Relaxed structures: Al

The amount of Cd in Al was varied, by putting it in place of one Al atom in cells of 54, 27 and 16 atoms. In each cell the atoms and the lattice relaxed.

Cd substituting for Al in Al (Fm-3m), 1.85% Cd, relaxed in r2SCAN (VASP):
{"group": "P4/mmm", "cell": {"a": 8.589, "c": 11.714}, "sites": [["Al", "1d", 0.5, 0.5, 0.5], ["Al", "2g", 0, 0, 0.3326], ["Al", "2h", 0.5, 0.5, 0.1667], ["Al", "4j", 0.3334, 0.3334, 0], ["Al", "4k", 0.1663, 0.1663, 0.5], ["Al", "4l", 0, 0.3379, 0], ["Al", "4o", 0.1663, 0.5, 0.5], ["Al", "8r", 0.1696, 0.1696, 0.17], ["Al", "8r", 0.3338, 0.3338, 0.3343], ["Al", "8s", 0, 0.3337, 0.3336], ["Al", "8t", 0.1669, 0.5, 0.1676], ["Cd", "1a", 0, 0, 0]]}

Cd substituting for Al in Al (Fm-3m), 1.85% Cd, relaxed in PBEsol (GPAW):
{"group": "P4/mmm", "cell": {"a": 8.647, "c": 11.799}, "sites": [["Al", "1d", 0.5, 0.5, 0.5], ["Al", "2g", 0, 0, 0.3327], ["Al", "2h", 0.5, 0.5, 0.1667], ["Al", "4j", 0.3334, 0.3334, 0], ["Al", "4k", 0.1663, 0.1663, 0.5], ["Al", "4l", 0, 0.3372, 0], ["Al", "4o", 0.1664, 0.5, 0.5], ["Al", "8r", 0.1691, 0.1691, 0.1696], ["Al", "8r", 0.3337, 0.3337, 0.3342], ["Al", "8s", 0, 0.3335, 0.3335], ["Al", "8t", 0.167, 0.5, 0.1676], ["Cd", "1a", 0, 0, 0]]}

Cd substituting for Al in Al (Fm-3m), 1.85% Cd, relaxed in LDA (CP2K):
{"group": "P4/mmm", "cell": {"a": 8.535, "c": 11.677}, "sites": [["Al", "1d", 0.5, 0.5, 0.5], ["Al", "2g", 0, 0, 0.3328], ["Al", "2h", 0.5, 0.5, 0.1666], ["Al", "4j", 0.3333, 0.3333, 0], ["Al", "4k", 0.1662, 0.1662, 0.5], ["Al", "4l", 0, 0.3377, 0], ["Al", "4o", 0.1663, 0.5, 0.5], ["Al", "8r", 0.1695, 0.1695, 0.1699], ["Al", "8r", 0.3337, 0.3337, 0.3343], ["Al", "8s", 0, 0.3336, 0.3336], ["Al", "8t", 0.1669, 0.5, 0.1676], ["Cd", "1a", 0, 0, 0]]}

Cd substituting for Al in Al (Fm-3m), 3.7% Cd, relaxed in r2SCAN (VASP):
{"group": "Fm-3m", "cell": {"a": 12.033}, "sites": [["Al", "24e", 0, 0, 0.3332], ["Al", "32f", 0.1667, 0.1667, 0.3333], ["Al", "48h", 0, 0.1687, 0.1687], ["Cd", "4a", 0, 0, 0]]}

Cd substituting for Al in Al (Fm-3m), 3.7% Cd, relaxed in PBEsol (GPAW):
{"group": "Fm-3m", "cell": {"a": 12.112}, "sites": [["Al", "24e", 0, 0, 0.3332], ["Al", "32f", 0.1668, 0.1668, 0.3332], ["Al", "48h", 0, 0.1683, 0.1683], ["Cd", "4a", 0, 0, 0]]}

Cd substituting for Al in Al (Fm-3m), 3.7% Cd, relaxed in LDA (Quantum ESPRESSO):
{"group": "Fm-3m", "cell": {"a": 12.005}, "sites": [["Al", "24e", 0, 0, 0.3332], ["Al", "32f", 0.1668, 0.1668, 0.3332], ["Al", "48h", 0, 0.1684, 0.1684], ["Cd", "4a", 0, 0, 0]]}

Cd substituting for Al in Al (Fm-3m), 3.7% Cd, relaxed in SCAN (GPAW):
{"group": "Fm-3m", "cell": {"a": 12.094}, "sites": [["Al", "24e", 0, 0, 0.3332], ["Al", "32f", 0.1668, 0.1668, 0.3332], ["Al", "48h", 0, 0.1685, 0.1685], ["Cd", "4a", 0, 0, 0]]}
